Relaxed structures: KLaTiO4

In KLaTiO4, every Ti atom was replaced by Ge or Hf. Each began in the structure of KLaTiO4, and the atoms and the lattice relaxed within its symmetry.

KLaGeO4 (P4/nmm), relaxed in PBEsol (VASP):
{"group": "P4/nmm", "origin": 2, "cell": {"a": 3.668, "c": 14.088}, "sites": [["Ge", "2c", 0.25, 0.25, 0.7344], ["K", "2c", 0.25, 0.25, 0.4164], ["La", "2c", 0.25, 0.25, 0.1031], ["O", "2c", 0.25, 0.25, 0.6115], ["O", "2c", 0.25, 0.25, 0.9324], ["O", "4f", 0.25, 0.75, 0.2257]]}

KLaHfO4 (P4/nmm), relaxed in r2SCAN (VASP):
{"group": "P4/nmm", "origin": 2, "cell": {"a": 3.978, "c": 13.829}, "sites": [["Hf", "2c", 0.25, 0.25, 0.748], ["K", "2c", 0.25, 0.25, 0.4164], ["La", "2c", 0.25, 0.25, 0.1003], ["O", "2c", 0.25, 0.25, 0.6108], ["O", "2c", 0.25, 0.25, 0.9347], ["O", "4f", 0.25, 0.75, 0.2155]]}

KLaHfO4 (P4/nmm), relaxed in PBEsol (VASP):
{"group": "P4/nmm", "origin": 2, "cell": {"a": 3.961, "c": 13.768}, "sites": [["Hf", "2c", 0.25, 0.25, 0.7491], ["K", "2c", 0.25, 0.25, 0.4165], ["La", "2c", 0.25, 0.25, 0.0997], ["O", "2c", 0.25, 0.25, 0.6108], ["O", "2c", 0.25, 0.25, 0.9348], ["O", "4f", 0.25, 0.75, 0.2138]]}

KLaHfO4 (P4/nmm), held on the lattice of KLaTiO4, relaxed in r2SCAN (VASP):
{"group": "P4/nmm", "origin": 2, "cell": {"a": 3.839, "c": 13.494}, "sites": [["Hf", "2c", 0.25, 0.25, 0.739], ["K", "2c", 0.25, 0.25, 0.416], ["La", "2c", 0.25, 0.25, 0.1012], ["O", "2c", 0.25, 0.25, 0.5997], ["O", "2c", 0.25, 0.25, 0.9324], ["O", "4f", 0.25, 0.75, 0.2198]]}

KLaHfO4 (P4/nmm), held on the lattice of KLaTiO4, relaxed in PBEsol (VASP):
{"group": "P4/nmm", "origin": 2, "cell": {"a": 3.819, "c": 13.416}, "sites": [["Hf", "2c", 0.25, 0.25, 0.7395], ["K", "2c", 0.25, 0.25, 0.416], ["La", "2c", 0.25, 0.25, 0.1007], ["O", "2c", 0.25, 0.25, 0.5991], ["O", "2c", 0.25, 0.25, 0.9323], ["O", "4f", 0.25, 0.75, 0.2183]]}
